Li3Mn2GaO6 (C2/m)

The starting structure is that of Li3FeNi2O6 (C2/m), with Ni replaced by Mn, and Fe replaced by Ga.

VASP relaxed the atoms and the lattice in PBE+U, with PBE PAW potentials (Li_sv, O, Mn_pv, Ga_d), a 520 eV cutoff, Gaussian smearing of 0.05 eV, U = 3.9 eV on Mn d and 4×4×3 k-points along the computed cell's own vectors. r2SCAN was run once at that geometry, with no U, from the same starting spins. The spins are collinear and spin–orbit coupling is left out, so no moment has an orbital part. An atom's moment is the part within a sphere round it, so the atoms' moments needn't add up to the cell's. In a test, such moments on V to Ni lay typically 0.2 to 0.4 μB from measured ordered moments. In a test, a search of spin orders like the one below ended with antiparallel spins for three in four known antiferromagnets, and with parallel ones for seven in eight ferromagnets.

Computing times, on virtual CPUs of a shared Intel Xeon server
Method | k-points | Work | Runs | Total CPU time
PBE+U (VASP) | 4×4×3 | 1 cell of 24 atoms, relaxed | 8 | 3 h
r2SCAN (VASP) | 4×4×3 | 1 cell of 24 atoms, fixed geometry | 1 | 44 min
A total includes any relaxation, mostly from another method's geometry, and further runs for band edges, spin states, other properties or references, whose cells and meshes can differ.

The PBE+U formation energy is against the pure elements, each relaxed by the same method but with no U on Mn. It includes the fitted corrections of Wang et al. (2021) that the Materials Project uses: −0.687 eV for each O and −1.668 eV for each Mn. In a test on known compounds, such values lay typically 0.05 eV per atom from measured enthalpies, and over 0.18 in one case of ten. It doesn't show whether the crystal is stable against other compounds.

Property | Method and value
Net spin moment of the 24-atom cell | PBE+U gives 0.00 μB, r2SCAN gives 0.00 μB
Formation energy | PBE+U gives −2.203 eV/atom
Volume | PBE+U gives 9.54 Å³ per atom

In PBE+U the state given has antiparallel spins that cancel, and a gap at the computed k-points. Its spins started with sizes of 5 μB on Mn. The cell was doubled to hold this order. The crystal was first relaxed from a start with parallel spins, and two other patterns of signs were then tried at that geometry. The lower lay 39 meV per atom of Mn below the first state, so it was relaxed in its turn and is the one given. The first had parallel spins, with a net moment of 16.00 μB for this cell. An order that wasn't tried may lie lower. The relaxation kept the symmetry of the atoms and their starting spins. Any distortions of under 0.02 Å were then averaged out.

The crystal is monoclinic (C2/m). Its 24-atom cell in JSON:
{"lattice_angstrom": [[0.0, 5.734, 0.0], [-1.343, 0.0, 5.6455], [7.0297, -1.4335, 0.194]], "species": ["Li", "Li", "Li", "Li", "Li", "Li", "O", "O", "O", "O", "O", "O", "O", "O", "O", "O", "O", "O", "Mn", "Mn", "Mn", "Mn", "Ga", "Ga"], "fractional": [[0.25, 0.5, 0.0], [0.4231, 0.1777, 0.6923], [0.0769, 0.8223, 0.3077], [0.75, 0.5, 0.0], [0.9231, 0.1777, 0.6923], [0.5769, 0.8223, 0.3077], [0.172, 0.9011, 0.6881], [0.328, 0.0989, 0.3119], [0.5013, 0.7664, 0.0051], [0.3339, 0.5663, 0.3357], [0.9987, 0.2336, 0.9949], [0.1661, 0.4337, 0.6643], [0.672, 0.9011, 0.6881], [0.828, 0.0989, 0.3119], [0.0013, 0.7664, 0.0051], [0.8339, 0.5663, 0.3357], [0.4987, 0.2336, 0.9949], [0.6661, 0.4337, 0.6643], [0.0818, 0.3343, 0.3271], [0.4182, 0.6657, 0.6729], [0.5818, 0.3343, 0.3271], [0.9182, 0.6657, 0.6729], [0.25, 0.0, 0.0], [0.75, 0.0, 0.0]]}

Spin moments in μB, in the same order of atoms:
PBE+U: 0.00 0.00 0.00 0.00 0.00 0.00 0.00 0.00 0.04 0.04 0.04 0.04 0.00 0.00 −0.04 −0.04 −0.04 −0.04 3.82 3.82 −3.82 −3.82 0.00 0.00
r2SCAN: 0.00 0.00 0.00 0.00 0.00 0.00 0.00 0.00 0.06 0.05 0.06 0.05 0.00 0.00 −0.06 −0.05 −0.06 −0.05 3.69 3.69 −3.69 −3.69 0.00 0.00